Crystal record: LaSiGeNbO8 (I-4m2)

LaSiGeNbO8 was modelled from LaSi2NbO8 (I-4m2; itself made from HfSiO4 by substitution) by replacing 50% of the Si by Ge in an ordered pattern.

Method
Our DFT code relaxed the cell in LDA, with our DFT code's soft PAW datasets, plane waves to 420 eV, Gaussian smearing of 0.02 eV. That geometry also served for the hybrid HSEsol (VASP). A copy was also relaxed with the machine-learned potential SevenNet-0.

Computing times, on virtual CPUs of a shared Intel Xeon (Granite Rapids) server
Method | k-points | One run
LDA (our DFT code) | 6×6×6 | 56 s on 1 CPU
r2SCAN (our DFT code) | 6×6×6 | 48 s on 1 CPU
HSEsol (VASP) | 3×3×3 | not given
SevenNet-0 | n/a | under 1 s on 1 CPU
One run is the wall time to compute the 12-atom cell from scratch, at fixed geometry with those k-points, plus any analysis of its bands, orbitals and charges, which differs between methods.

Structure
data_LaSiGeNbO8
_symmetry_space_group_name_H-M 'I-4m2'
_symmetry_Int_Tables_number 119
_cell_length_a 6.86
_cell_length_b 6.86
_cell_length_c 6.056
_cell_angle_alpha 90
_cell_angle_beta 90
_cell_angle_gamma 90
loop_
_atom_site_label
_atom_site_fract_x
_atom_site_fract_y
_atom_site_fract_z
O1 0 0.1672 0.3105
O2 0.2922 0 0.0798
Ge1 0.5 0 0.25
Si1 0 0 0.5
Nb1 0 0 0
La1 0 0.5 0.25

Properties
Property | Method and value
Band gap (eV) | LDA gives 2.56, HSEsol gives 4.00
Formation energy (eV/atom) | LDA gives −2.854, SevenNet-0 gives −2.511
Volume per atom (Å³) | LDA gives 11.87, SevenNet-0 gives 12.59
Bulk modulus (GPa) | LDA gives 200
Harmonic-mean electron mass (m_e) | LDA gives 2.557
Harmonic-mean hole mass (m_e) | LDA gives 1.18

In LDA the gap is indirect; the valence edge is mainly O p; the conduction edge is mainly Nb d.

Stability
At 0 K, LDA finds no imaginary vibration at the zone centre, though SevenNet-0 finds it unstable, with imaginary vibration at the zone centre (down to 42i cm⁻¹). Its LDA energy of mixing from LaSi2NbO8 and LaGe2NbO8 in the I-4m2 structure is −9 meV/atom.